Computed properties of YLu2Ag3 (P4/mmm)

YLu2Ag3 was modelled from YSc2Au3 (P4/mmm) by replacing Sc by Lu, then replacing Au by Ag.

How was it computed?
VASP relaxed the cell in r2SCAN, with PBE PAW potentials (Y_sv, Ag, Lu), a 500 eV cutoff, Gaussian smearing of 0.1 eV. A copy was also relaxed with PBEsol (VASP) and the machine-learned potential SevenNet-l3i5.

Computing times, on virtual CPUs of a shared Intel Xeon server
Method | k-points | One run
r2SCAN (VASP) | 10×10×4 | not given
r2SCAN (GPAW) | 10×10×4 | 3.1 min on 8 CPUs
PBEsol (VASP) | 10×10×4 | not given
mBEEF (VASP) | 10×10×4 | not given
SevenNet-l3i5 | n/a | under 1 s on 1 CPU
One run is the wall time to compute the 6-atom cell from scratch, at fixed geometry with those k-points, plus any analysis of its bands, orbitals and charges, which differs between methods.

The density of states is a broadened average over interpolated bands, and can be 20% or more from the value at the Fermi level itself.

Where are the atoms?
The crystal is tetragonal (P4/mmm). Its primitive cell in extended XYZ format, in Å:
6
Lattice="3.5797 0 0 0 3.5797 0 0 0 10.6508" pbc="T T T"
Lu 0 0 3.58
Lu 0 0 7.071
Y 0 0 0
Ag 1.79 1.79 5.325
Ag 1.79 1.79 1.873
Ag 1.79 1.79 8.777

What does the calculation predict?
Method | Formation energy (eV/atom) | Volume per atom (Å³) | Bulk modulus (GPa) | Density of states at E_F (states/eV per atom)
r2SCAN | −0.334 | 22.75 | n/a | 0.54
PBEsol | −0.331 | 22.02 | n/a | 0.54
SevenNet-l3i5 | −0.347 | 23.24 | 71 | n/a

It has no band gap in r2SCAN.

What is known of its stability?
At 0 K, SevenNet-l3i5 finds no imaginary vibration in a supercell of 24 atoms.